Relaxed structures: Na2ZnSnTe4

In Na2ZnSnTe4, every Zn atom was replaced by Ni or Cd. Each began in the structure of Na2ZnSnTe4, and the atoms and the lattice relaxed within its symmetry.

Na2ZnSnTe4 (I-4), relaxed in AM05+U (VASP):
{"group": "I-4", "cell": {"a": 7.221, "c": 10.955}, "sites": [["Na", "2a", 0, 0, 0], ["Na", "2d", 0, 0.5, 0.75], ["Sn", "2c", 0, 0.5, 0.25], ["Te", "8g", 0.1992, 0.2464, 0.3864], ["Zn", "2b", 0, 0, 0.5]]}

Na2ZnSnTe4 (I-4), relaxed in GAM (VASP):
{"group": "I-4", "cell": {"a": 7.243, "c": 11.911}, "sites": [["Na", "2a", 0, 0, 0], ["Na", "2d", 0, 0.5, 0.75], ["Sn", "2c", 0, 0.5, 0.25], ["Te", "8g", 0.2038, 0.2493, 0.3814], ["Zn", "2b", 0, 0, 0.5]]}

Na2ZnSnTe4 (I-4), relaxed in r2SCAN+rVV10 (our DFT code):
{"group": "I-4", "cell": {"a": 7.271, "c": 10.503}, "sites": [["Na", "2a", 0, 0, 0], ["Na", "2d", 0, 0.5, 0.75], ["Sn", "2c", 0, 0.5, 0.25], ["Te", "8g", 0.2043, 0.2479, 0.3858], ["Zn", "2b", 0, 0, 0.5]]}

Na2ZnSnTe4 (I-4), relaxed in HISS+SOC (our DFT code):
{"group": "I-4", "cell": {"a": 7.161, "c": 11.185}, "sites": [["Na", "2a", 0, 0, 0], ["Na", "2d", 0, 0.5, 0.75], ["Sn", "2c", 0, 0.5, 0.25], ["Te", "8g", 0.2012, 0.2492, 0.3827], ["Zn", "2b", 0, 0, 0.5]]}

Na2NiSnTe4 (I-4), unstable to distortion according to a learned potential, relaxed in PBEsol (our DFT code):
{"group": "I-4", "cell": {"a": 7.609, "c": 8.209}, "sites": [["Na", "2a", 0, 0, 0], ["Na", "2d", 0, 0.5, 0.75], ["Ni", "2b", 0, 0, 0.5], ["Sn", "2c", 0, 0.5, 0.25], ["Te", "8g", 0.1905, 0.244, 0.4194]]}

Na2NiSnTe4 (I-4), unstable to distortion according to a learned potential, relaxed in AM05+U (VASP):
{"group": "I-4", "cell": {"a": 7.608, "c": 8.349}, "sites": [["Na", "2a", 0, 0, 0], ["Na", "2d", 0, 0.5, 0.75], ["Ni", "2b", 0, 0, 0.5], ["Sn", "2c", 0, 0.5, 0.25], ["Te", "8g", 0.1864, 0.2465, 0.4218]]}

Na2NiSnTe4 (I-4), unstable to distortion according to a learned potential, relaxed in GAM (VASP) (doubtful: it relaxed to a cell whose proportions differ from the given one's by over 8%):
{"group": "I-4", "cell": {"a": 7.6, "c": 9.692}, "sites": [["Na", "2a", 0, 0, 0], ["Na", "2d", 0, 0.5, 0.75], ["Ni", "2b", 0, 0, 0.5], ["Sn", "2c", 0, 0.5, 0.25], ["Te", "8g", 0.1906, 0.242, 0.4031]]}

Na2NiSnTe4 (I-4), unstable to distortion according to a learned potential, relaxed in r2SCAN+rVV10 (our DFT code):
{"group": "I-4", "cell": {"a": 7.569, "c": 8.446}, "sites": [["Na", "2a", 0, 0, 0], ["Na", "2d", 0, 0.5, 0.75], ["Ni", "2b", 0, 0, 0.5], ["Sn", "2c", 0, 0.5, 0.25], ["Te", "8g", 0.1924, 0.2459, 0.4152]]}

Na2NiSnTe4 (I-4), unstable to distortion according to a learned potential, relaxed in HSE06 (VASP):
{"group": "I-4", "cell": {"a": 7.632, "c": 8.474}, "sites": [["Na", "2a", 0, 0, 0], ["Na", "2d", 0, 0.5, 0.75], ["Ni", "2b", 0, 0, 0.5], ["Sn", "2c", 0, 0.5, 0.25], ["Te", "8g", 0.1868, 0.2533, 0.4221]]}

Na2NiSnTe4 (I-4), unstable to distortion according to a learned potential, relaxed in HISS+SOC (our DFT code):
{"group": "I-4", "cell": {"a": 7.624, "c": 8.491}, "sites": [["Na", "2a", 0, 0, 0], ["Na", "2d", 0, 0.5, 0.75], ["Ni", "2b", 0, 0, 0.5], ["Sn", "2c", 0, 0.5, 0.25], ["Te", "8g", 0.1854, 0.255, 0.4214]]}

Na2CdSnTe4 (I-4), relaxed in AM05+U (VASP):
{"group": "I-4", "cell": {"a": 7.223, "c": 11.819}, "sites": [["Cd", "2b", 0, 0, 0.5], ["Na", "2a", 0, 0, 0], ["Na", "2d", 0, 0.5, 0.75], ["Sn", "2c", 0, 0.5, 0.25], ["Te", "8g", 0.2114, 0.259, 0.3774]]}

Na2CdSnTe4 (I-4), relaxed in GAM (VASP):
{"group": "I-4", "cell": {"a": 7.279, "c": 12.527}, "sites": [["Cd", "2b", 0, 0, 0.5], ["Na", "2a", 0, 0, 0], ["Na", "2d", 0, 0.5, 0.75], ["Sn", "2c", 0, 0.5, 0.25], ["Te", "8g", 0.2151, 0.2619, 0.3748]]}

Na2CdSnTe4 (I-4), relaxed in r2SCAN+rVV10 (our DFT code):
{"group": "I-4", "cell": {"a": 7.32, "c": 11.064}, "sites": [["Cd", "2b", 0, 0, 0.5], ["Na", "2a", 0, 0, 0], ["Na", "2d", 0, 0.5, 0.75], ["Sn", "2c", 0, 0.5, 0.25], ["Te", "8g", 0.2151, 0.2607, 0.3789]]}

Na2CdSnTe4 (I-4), relaxed in HISS+SOC (our DFT code):
{"group": "I-4", "cell": {"a": 7.181, "c": 11.848}, "sites": [["Cd", "2b", 0, 0, 0.5], ["Na", "2a", 0, 0, 0], ["Na", "2d", 0, 0.5, 0.75], ["Sn", "2c", 0, 0.5, 0.25], ["Te", "8g", 0.2116, 0.2607, 0.3761]]}

Na2CdSnTe4 (I-4), held on the lattice of Na2ZnSnTe4, relaxed in r2SCAN (our DFT code):
{"group": "I-4", "cell": {"a": 7.215, "c": 11.039}, "sites": [["Cd", "2b", 0, 0, 0.5], ["Na", "2a", 0, 0, 0], ["Na", "2d", 0, 0.5, 0.75], ["Sn", "2c", 0, 0.5, 0.25], ["Te", "8g", 0.2189, 0.2598, 0.3783]]}

Na2CdSnTe4 (I-4), held on the lattice of Na2ZnSnTe4, relaxed in PBEsol (our DFT code):
{"group": "I-4", "cell": {"a": 7.253, "c": 10.595}, "sites": [["Cd", "2b", 0, 0, 0.5], ["Na", "2a", 0, 0, 0], ["Na", "2d", 0, 0.5, 0.75], ["Sn", "2c", 0, 0.5, 0.25], ["Te", "8g", 0.2183, 0.259, 0.3806]]}

Na2CdSnTe4 (I-4), held on the lattice of Na2ZnSnTe4, relaxed in AM05+U (VASP):
{"group": "I-4", "cell": {"a": 7.221, "c": 10.955}, "sites": [["Cd", "2b", 0, 0, 0.5], ["Na", "2a", 0, 0, 0], ["Na", "2d", 0, 0.5, 0.75], ["Sn", "2c", 0, 0.5, 0.25], ["Te", "8g", 0.2168, 0.2589, 0.3792]]}

Na2CdSnTe4 (I-4), held on the lattice of Na2ZnSnTe4, relaxed in GAM (VASP):
{"group": "I-4", "cell": {"a": 7.243, "c": 11.921}, "sites": [["Cd", "2b", 0, 0, 0.5], ["Na", "2a", 0, 0, 0], ["Na", "2d", 0, 0.5, 0.75], ["Sn", "2c", 0, 0.5, 0.25], ["Te", "8g", 0.219, 0.2613, 0.3758]]}

Na2CdSnTe4 (I-4), held on the lattice of Na2ZnSnTe4, relaxed in r2SCAN+rVV10 (our DFT code):
{"group": "I-4", "cell": {"a": 7.272, "c": 10.502}, "sites": [["Cd", "2b", 0, 0, 0.5], ["Na", "2a", 0, 0, 0], ["Na", "2d", 0, 0.5, 0.75], ["Sn", "2c", 0, 0.5, 0.25], ["Te", "8g", 0.2201, 0.26, 0.3798]]}

Na2CdSnTe4 (I-4), held on the lattice of Na2ZnSnTe4, relaxed in HSE06 (VASP):
{"group": "I-4", "cell": {"a": 7.16, "c": 11.318}, "sites": [["Cd", "2b", 0, 0, 0.5], ["Na", "2a", 0, 0, 0], ["Na", "2d", 0, 0.5, 0.75], ["Sn", "2c", 0, 0.5, 0.25], ["Te", "8g", 0.2179, 0.2602, 0.3771]]}

Na2CdSnTe4 (I-4), held on the lattice of Na2ZnSnTe4, relaxed in HISS+SOC (our DFT code):
{"group": "I-4", "cell": {"a": 7.16, "c": 11.191}, "sites": [["Cd", "2b", 0, 0, 0.5], ["Na", "2a", 0, 0, 0], ["Na", "2d", 0, 0.5, 0.75], ["Sn", "2c", 0, 0.5, 0.25], ["Te", "8g", 0.2164, 0.2604, 0.3774]]}
